Relaxed structures: PdSi

In PdSi, one Pd atom in 16 was replaced by Co, Zn or Pt. All runs used one cell of 32 atoms, in which the atoms and the lattice relaxed.

Co substituting for Pd in PdSi (Pnma), 1 in 16, relaxed in r2SCAN:
32
Lattice="-5.5621 0 -6.1218 5.5504 0 -6.1111 -5.5563 -6.8497 -0.0054" pbc="T T T"
Si -1.801 -2.572 -11.787
Pd -0.027 -0.811 -11.043
Pd -2.806 -4.283 -10.318
Si -4.488 -5.993 -9.528
Si -6.541 -4.273 -8.744
Si -1.064 -4.347 -8.687
Si -0.985 -0.864 -8.739
Pd -8.314 -5.993 -8.017
Co -2.765 -5.993 -7.976
Pd -2.777 -2.542 -8.009
Pd -5.532 -5.993 -7.294
Pd 0.007 -2.597 -7.293
Pd -5.55 -2.541 -7.299
Si -3.721 -4.347 -6.637
Si 1.835 -0.79 -6.631
Si -3.758 -0.848 -6.54
Si -1.88 -5.993 -5.793
Si -7.357 -5.993 -5.679
Si -1.795 -2.566 -5.671
Pd -5.563 -4.29 -4.962
Pd -0.006 -0.847 -4.957
Pd -0.021 -4.326 -4.926
Pd -2.8 -4.292 -4.254
Pd -2.8 -0.854 -4.201
Pd 2.757 -0.845 -4.248
Si -4.576 -5.993 -3.507
Si -4.598 -2.581 -3.514
Si 0.958 -2.556 -3.508
Si -1.059 -0.79 -2.571
Pd -2.771 -2.596 -1.892
Pd -5.539 -5.993 -1.165
Si -3.752 -4.289 -0.424

Co substituting for Pd in PdSi (Pnma), 1 in 16, relaxed in PBEsol:
32
Lattice="-5.5423 0 -6.0747 5.5295 0 -6.063 -5.5359 -6.8243 -0.0059" pbc="T T T"
Si -1.787 -2.559 -11.684
Pd -0.04 -0.802 -10.965
Pd -2.808 -4.263 -10.231
Si -4.472 -5.971 -9.463
Si -6.522 -4.258 -8.667
Si -0.986 -0.86 -8.661
Si -1.066 -4.332 -8.609
Pd -8.274 -5.971 -7.962
Pd -2.755 -2.53 -7.954
Co -2.746 -5.971 -7.924
Pd -5.507 -5.971 -7.23
Pd 0.018 -2.587 -7.229
Pd -5.518 -2.531 -7.235
Si -3.715 -4.327 -6.597
Si 1.821 -0.791 -6.591
Si -3.747 -0.846 -6.497
Si -1.866 -5.971 -5.74
Si -7.328 -5.971 -5.62
Si -1.78 -2.559 -5.615
Pd -5.554 -4.274 -4.933
Pd -0.034 -4.317 -4.896
Pd -0.018 -0.844 -4.927
Pd -2.801 -4.277 -4.214
Pd -2.801 -0.855 -4.162
Pd 2.735 -0.841 -4.208
Si -4.557 -5.971 -3.489
Si -4.579 -2.571 -3.497
Si 0.956 -2.547 -3.491
Si -1.06 -0.786 -2.54
Pd -2.749 -2.588 -1.886
Pd -5.5 -5.971 -1.152
Si -3.74 -4.272 -0.428

Co substituting for Pd in PdSi (Pnma), 1 in 16, relaxed in HSE06:
32
Lattice="-5.5688 0 -6.1048 5.5582 0 -6.0951 -5.5635 -6.7871 -0.0048" pbc="T T T"
Si -1.794 -2.54 -11.753
Pd -0.028 -0.797 -11.01
Pd -2.81 -4.233 -10.283
Si -4.476 -5.939 -9.495
Si -1.075 -4.305 -8.662
Si -6.554 -4.237 -8.719
Si -0.991 -0.853 -8.714
Pd -8.324 -5.939 -7.992
Co -2.765 -5.939 -7.963
Pd -2.776 -2.5 -7.987
Pd -5.537 -5.939 -7.271
Pd 0.011 -2.576 -7.273
Pd -5.553 -2.515 -7.278
Si -3.732 -4.302 -6.632
Si 1.832 -0.789 -6.627
Si -3.77 -0.835 -6.515
Si -1.878 -5.939 -5.79
Si -7.359 -5.939 -5.652
Si -1.788 -2.55 -5.653
Pd -5.572 -4.249 -4.951
Pd -0.022 -4.293 -4.91
Pd -0.009 -0.842 -4.946
Pd -2.805 -4.263 -4.245
Pd -2.805 -0.857 -4.183
Pd 2.758 -0.827 -4.24
Si -4.579 -5.939 -3.501
Si -4.598 -2.561 -3.504
Si 0.966 -2.529 -3.499
Si -1.07 -0.786 -2.562
Pd -2.771 -2.591 -1.887
Pd -5.546 -5.939 -1.165
Si -3.764 -4.256 -0.415

Zn substituting for Pd in PdSi (Pnma), 1 in 16, relaxed in r2SCAN:
32
Lattice="-5.5762 0 -6.1429 5.5922 0 -6.1576 -5.5842 -6.8923 0.0073" pbc="T T T"
Si -1.817 -2.624 -11.842
Pd -0.024 -0.885 -11.141
Pd -2.788 -4.393 -10.373
Si -4.681 -6.031 -9.709
Si -6.562 -4.314 -8.773
Si -0.905 -4.235 -8.797
Si -0.978 -0.855 -8.781
Zn -2.741 -6.031 -8.133
Pd -8.359 -6.031 -8.012
Pd -2.757 -2.618 -8.047
Pd -5.526 -6.031 -7.344
Pd -5.555 -2.623 -7.302
Pd 0.029 -2.546 -7.309
Si -3.778 -0.882 -6.588
Si -3.73 -4.307 -6.54
Si 1.854 -0.862 -6.547
Si -7.363 -6.031 -5.722
Si -1.867 -6.031 -5.745
Si -1.825 -2.545 -5.692
Pd -5.591 -4.321 -4.965
Pd -0.032 -4.284 -4.991
Pd -0.006 -0.849 -4.972
Pd -2.814 -4.3 -4.216
Pd 2.771 -0.87 -4.223
Pd -2.796 -0.776 -4.223
Si -4.598 -6.031 -3.488
Si -4.576 -2.565 -3.514
Si 1.008 -2.604 -3.521
Si -0.913 -0.934 -2.647
Pd -2.765 -2.551 -1.896
Pd -5.62 -6.031 -1.198
Si -3.786 -4.287 -0.438

Zn substituting for Pd in PdSi (Pnma), 1 in 16, relaxed in PBEsol:
32
Lattice="-5.5576 0 -6.0933 5.5722 0 -6.1067 -5.5649 -6.8664 0.0067" pbc="T T T"
Si -1.809 -2.616 -11.733
Pd -0.039 -0.882 -11.061
Pd -2.793 -4.384 -10.277
Si -4.665 -6.008 -9.637
Si -6.548 -4.295 -8.693
Si -0.904 -4.219 -8.715
Si -0.983 -0.855 -8.7
Zn -2.71 -6.008 -8.071
Pd -8.318 -6.008 -7.959
Pd -2.738 -2.613 -7.989
Pd -5.5 -6.008 -7.275
Pd -5.525 -2.616 -7.235
Pd 0.04 -2.534 -7.242
Si -3.728 -4.299 -6.503
Si -3.769 -0.88 -6.546
Si 1.837 -0.85 -6.509
Si -7.337 -6.008 -5.671
Si -1.843 -6.008 -5.675
Si -1.817 -2.534 -5.633
Pd -0.046 -4.267 -4.961
Pd -5.584 -4.304 -4.932
Pd -0.019 -0.846 -4.939
Pd -2.815 -4.284 -4.177
Pd 2.75 -0.866 -4.184
Pd -2.8 -0.765 -4.177
Si -4.579 -6.008 -3.471
Si -4.555 -2.552 -3.498
Si 1.009 -2.598 -3.504
Si -0.911 -0.931 -2.615
Pd -2.745 -2.536 -1.889
Pd -5.583 -6.008 -1.177
Si -3.777 -4.27 -0.446

Zn substituting for Pd in PdSi (Pnma), 1 in 16, relaxed in HSE06:
32
Lattice="-5.6089 0 -6.1501 5.6238 0 -6.1636 -5.6164 -6.7892 0.0068" pbc="T T T"
Si -1.828 -2.601 -11.857
Pd -0.035 -0.88 -11.158
Pd -2.805 -4.354 -10.383
Si -4.725 -5.941 -9.726
Si -6.614 -4.251 -8.788
Si -0.905 -4.163 -8.814
Si -0.998 -0.841 -8.794
Zn -2.757 -5.941 -8.148
Pd -2.773 -2.59 -8.061
Pd -8.409 -5.941 -8.021
Pd -5.561 -5.941 -7.354
Pd -5.59 -2.594 -7.312
Pd 0.026 -2.498 -7.319
Si -3.811 -0.874 -6.592
Si -3.753 -4.237 -6.529
Si 1.863 -0.855 -6.536
Si -1.871 -5.941 -5.751
Si -7.392 -5.941 -5.741
Si -1.835 -2.491 -5.7
Pd -5.618 -4.255 -4.968
Pd -0.042 -4.212 -5.001
Pd -0.001 -0.837 -4.975
Pd -2.831 -4.233 -4.215
Pd 2.786 -0.859 -4.222
Pd -2.813 -0.737 -4.226
Si -4.614 -5.941 -3.484
Si 1.029 -2.575 -3.525
Si -4.587 -2.517 -3.518
Si -0.913 -0.929 -2.657
Pd -2.781 -2.502 -1.904
Pd -5.647 -5.941 -1.197
Si -3.819 -4.218 -0.436

Pt substituting for Pd in PdSi (Pnma), 1 in 16, relaxed in r2SCAN:
32
Lattice="-5.599 0 -6.1342 5.5979 0 -6.1332 -5.5984 -6.8872 -0.0005" pbc="T T T"
Si -1.812 -2.577 -11.827
Pd -0.01 -0.861 -11.086
Pd -2.814 -4.286 -10.369
Si -4.606 -6.026 -9.627
Si -6.584 -4.307 -8.759
Si -1 -4.316 -8.754
Si -0.985 -0.859 -8.758
Pd -8.383 -6.026 -8.04
Pt -2.794 -6.026 -8.008
Pd -2.785 -2.533 -8.031
Pd -5.603 -6.026 -7.298
Pd -5.585 -2.576 -7.313
Pd 0.013 -2.589 -7.313
Si -3.784 -4.278 -6.592
Si 1.814 -0.888 -6.592
Si -3.784 -0.845 -6.568
Si -7.42 -6.026 -5.691
Si -1.798 -6.026 -5.688
Si -1.812 -2.588 -5.693
Pd -5.616 -4.304 -4.963
Pd -0.009 -4.304 -4.952
Pd -0.017 -0.861 -4.963
Pd -2.813 -4.321 -4.259
Pd 2.785 -0.845 -4.259
Pd -2.813 -0.88 -4.235
Si -4.618 -6.026 -3.515
Si -4.612 -2.594 -3.512
Si 0.987 -2.572 -3.511
Si -1 -0.85 -2.62
Pd -2.785 -2.632 -1.897
Pd -5.567 -6.026 -1.16
Si -3.784 -4.321 -0.434

Pt substituting for Pd in PdSi (Pnma), 1 in 16, relaxed in PBEsol:
32
Lattice="-5.5761 0 -6.087 5.5755 0 -6.0865 -5.5758 -6.8625 -0.0003" pbc="T T T"
Si -1.802 -2.569 -11.727
Pd -0.023 -0.86 -11.011
Pd -2.815 -4.272 -10.281
Si -4.587 -6.005 -9.57
Si -6.559 -4.292 -8.682
Si -0.997 -4.296 -8.678
Si -0.984 -0.855 -8.682
Pd -8.336 -6.005 -7.983
Pt -2.771 -6.005 -7.957
Pd -2.76 -2.53 -7.978
Pd -5.564 -6.005 -7.235
Pd -5.549 -2.568 -7.248
Pd 0.026 -2.579 -7.247
Si -3.773 -4.263 -6.547
Si 1.802 -0.884 -6.547
Si -3.773 -0.845 -6.528
Si -7.384 -6.005 -5.636
Si -1.788 -6.005 -5.634
Si -1.801 -2.578 -5.64
Pd -5.605 -4.289 -4.933
Pd -0.022 -4.287 -4.925
Pd -0.029 -0.858 -4.933
Pd -2.814 -4.304 -4.216
Pd -2.815 -0.875 -4.195
Pd 2.762 -0.843 -4.216
Si -4.595 -6.005 -3.496
Si -4.589 -2.584 -3.494
Si 0.987 -2.563 -3.493
Si -0.997 -0.851 -2.591
Pd -2.76 -2.617 -1.891
Pd -5.535 -6.005 -1.145
Si -3.772 -4.302 -0.441

Pt substituting for Pd in PdSi (Pnma), 1 in 16, relaxed in HSE06:
32
Lattice="-5.6193 0 -6.1291 5.6186 0 -6.1284 -5.6189 -6.7981 -0.0004" pbc="T T T"
Si -1.814 -2.54 -11.82
Pd -0.01 -0.851 -11.078
Pd -2.824 -4.227 -10.356
Si -4.617 -5.948 -9.617
Si -6.612 -4.253 -8.755
Si -1.009 -4.257 -8.751
Si -0.993 -0.846 -8.755
Pd -8.412 -5.948 -8.031
Pt -2.8 -5.948 -8.009
Pd -2.794 -2.493 -8.026
Pd -5.615 -5.948 -7.29
Pd 0.015 -2.557 -7.305
Pd -5.604 -2.541 -7.305
Si -3.804 -4.219 -6.585
Si 1.815 -0.879 -6.584
Si -3.804 -0.832 -6.556
Si -7.437 -5.948 -5.688
Si -1.801 -5.948 -5.694
Si -1.814 -2.558 -5.691
Pd -5.639 -4.246 -4.962
Pd -0.02 -0.852 -4.961
Pd -0.009 -4.248 -4.949
Pd -2.826 -4.272 -4.255
Pd 2.793 -0.827 -4.255
Pd -2.824 -0.871 -4.228
Si -4.634 -5.948 -3.507
Si -4.622 -2.563 -3.504
Si 0.997 -2.536 -3.504
Si -1.009 -0.842 -2.622
Pd -2.794 -2.605 -1.897
Pd -5.59 -5.948 -1.157
Si -3.804 -4.267 -0.427

Pt substituting for Pd in PdSi (Pnma), 1 in 16, relaxed in HISS:
32
Lattice="-5.6138 0 -6.1345 5.6143 0 -6.1349 -5.6141 -6.7282 0.0002" pbc="T T T"
Si -1.816 -2.512 -11.842
Pd -0.005 -0.839 -11.086
Pd -2.819 -4.179 -10.365
Si -4.615 -5.887 -9.612
Si -6.598 -4.21 -8.773
Si -1.007 -4.214 -8.769
Si -0.984 -0.836 -8.773
Pd -8.404 -5.887 -8.037
Pt -2.801 -5.887 -8.014
Pd -2.793 -2.457 -8.032
Pd -5.609 -5.887 -7.296
Pd -5.6 -2.513 -7.313
Pd 0.014 -2.534 -7.313
Si -3.796 -4.17 -6.584
Si 1.818 -0.876 -6.584
Si -3.795 -0.818 -6.549
Si -7.435 -5.887 -5.7
Si -1.804 -5.887 -5.714
Si -1.816 -2.535 -5.708
Pd -5.634 -4.202 -4.965
Pd -0.005 -4.207 -4.952
Pd -0.02 -0.845 -4.965
Pd -2.82 -4.232 -4.264
Pd 2.794 -0.814 -4.264
Pd -2.82 -0.867 -4.23
Si -4.63 -5.887 -3.504
Si -4.624 -2.539 -3.496
Si 0.99 -2.507 -3.496
Si -1.007 -0.832 -2.634
Pd -2.793 -2.589 -1.898
Pd -5.59 -5.887 -1.161
Si -3.796 -4.228 -0.414
